Crystal record: HfZrMo2O8 (P2/m)

This crystal was derived from HfZrTi2O8 (Pm; itself made from HfO2 by substitution) by replacing Ti by Mo.

How was it computed?
PBE: plane-wave DFT, gave the structure
HSE06: hybrid DFT, at the PBE geometry
CHGNet 0.3.0+D3(BJ): machine-learned potential, relaxed for itself

Computing times, on virtual CPUs of a shared Intel Xeon (Granite Rapids) server
Method | k-points | One run
PBE | 5×7×4 | 1.8 min on 2 CPUs
r2SCAN | 5×7×4 | 3.2 min on 2 CPUs
HSE06 | 3×4×2 | 94 s on 4 CPUs
CHGNet 0.3.0+D3(BJ) | n/a | under 1 s on 1 CPU
One run is the wall time to compute the 12-atom cell from scratch, at fixed geometry with those k-points, plus any analysis of its bands, orbitals and charges, which differs between methods.

An atom moved by 0.8 Å as the cell relaxed, so its bonds may not be those that it was built with. The cell's proportions changed by 33% as it relaxed. Bulk HfZrMo2O8 was computed with parallel spins. At its relaxed geometry under PBE, the lower of two antiparallel starts ends within 15 meV per magnetic atom, so the true order is left open.

Where are the atoms?
data_HfZrMo2O8
_symmetry_space_group_name_H-M 'P2/m'
_symmetry_Int_Tables_number 10
_cell_length_a 6.147
_cell_length_b 3.549
_cell_length_c 6.188
_cell_angle_alpha 90
_cell_angle_beta 109.34
_cell_angle_gamma 90
loop_
_atom_site_label
_atom_site_fract_x
_atom_site_fract_y
_atom_site_fract_z
O1 0.1238 0.5 0.8681
O2 0.1274 0 0.3819
O3 0.373 0.5 0.6188
O4 0.3785 0 0.132
Mo1 0 0.5 0.5
Mo2 0.5 0 0.5
Zr1 0 0 0
Hf1 0.5 0.5 0

What does the calculation predict?
Method | Band gap (eV) | Formation energy (eV/atom) | Spin moment per atom (μB) | Volume per atom (Å³)
PBE | 0.70 | −2.480 | 0.33 | 10.62
HSE06 | 2.86 | n/a | 0.33 | n/a
CHGNet 0.3.0+D3(BJ) | n/a | n/a | n/a | 10.72

In PBE the valence edge is mainly Mo d and O p; the conduction edge is mainly Mo d.

What is known of its stability?
At 0 K, CHGNet 0.3.0+D3(BJ) finds it unstable, with imaginary vibration at the zone centre (down to 163i cm⁻¹).